Relaxed structures: InGa3Al2N6

In InGa3Al2N6, every Ga atom was replaced by B, Sc or Y. Each began in the structure of InGa3Al2N6, and the atoms and the lattice relaxed within its symmetry.

InB3Al2N6 (P3m1), unstable to distortion according to a learned potential, relaxed in PBE (VASP):
{"group": "P3m1", "cell": {"a": 2.932, "c": 14.632}, "sites": [["Al", "1a", 0, 0, 0.3411], ["Al", "1a", 0, 0, 0.6594], ["B", "1c", "2/3", "1/3", 0.1753], ["B", "1c", "2/3", "1/3", 0.4931], ["B", "1c", "2/3", "1/3", 0.812], ["In", "1a", 0, 0, 0.9958], ["N", "1a", 0, 0, 0.2123], ["N", "1a", 0, 0, 0.5307], ["N", "1a", 0, 0, 0.8474], ["N", "1c", "2/3", "1/3", 0.0739], ["N", "1c", "2/3", "1/3", 0.3903], ["N", "1c", "2/3", "1/3", 0.7087]]}

InSc3Al2N6 (P3m1), relaxed in PBE (VASP):
{"group": "P3m1", "cell": {"a": 3.427, "c": 15.898}, "sites": [["Al", "1a", 0, 0, 0.3395], ["Al", "1a", 0, 0, 0.6582], ["In", "1a", 0, 0, 0.0011], ["N", "1a", 0, 0, 0.2214], ["N", "1a", 0, 0, 0.54], ["N", "1a", 0, 0, 0.861], ["N", "1c", "2/3", "1/3", 0.05], ["N", "1c", "2/3", "1/3", 0.3691], ["N", "1c", "2/3", "1/3", 0.6877], ["Sc", "1c", "2/3", "1/3", 0.185], ["Sc", "1c", "2/3", "1/3", 0.5041], ["Sc", "1c", "2/3", "1/3", 0.8228]]}

InY3Al2N6 (P3m1), relaxed in PBE (VASP):
{"group": "P3m1", "cell": {"a": 3.582, "c": 16.639}, "sites": [["Al", "1a", 0, 0, 0.3363], ["Al", "1a", 0, 0, 0.6574], ["In", "1a", 0, 0, 0.001], ["N", "1a", 0, 0, 0.2247], ["N", "1a", 0, 0, 0.5458], ["N", "1a", 0, 0, 0.8689], ["N", "1c", "2/3", "1/3", 0.0436], ["N", "1c", "2/3", "1/3", 0.3641], ["N", "1c", "2/3", "1/3", 0.6851], ["Y", "1c", "2/3", "1/3", 0.1832], ["Y", "1c", "2/3", "1/3", 0.5046], ["Y", "1c", "2/3", "1/3", 0.8253]]}

InSc3Al2N6 (P3m1), held on the lattice of InGa3Al2N6, relaxed in PBE (VASP):
{"group": "P3m1", "cell": {"a": 3.242, "c": 15.901}, "sites": [["Al", "1a", 0, 0, 0.3391], ["Al", "1a", 0, 0, 0.6583], ["In", "1a", 0, 0, 0.9978], ["N", "1a", 0, 0, 0.2238], ["N", "1a", 0, 0, 0.543], ["N", "1a", 0, 0, 0.8641], ["N", "1c", "2/3", "1/3", 0.0518], ["N", "1c", "2/3", "1/3", 0.3702], ["N", "1c", "2/3", "1/3", 0.6894], ["Sc", "1c", "2/3", "1/3", 0.1814], ["Sc", "1c", "2/3", "1/3", 0.501], ["Sc", "1c", "2/3", "1/3", 0.8203]]}
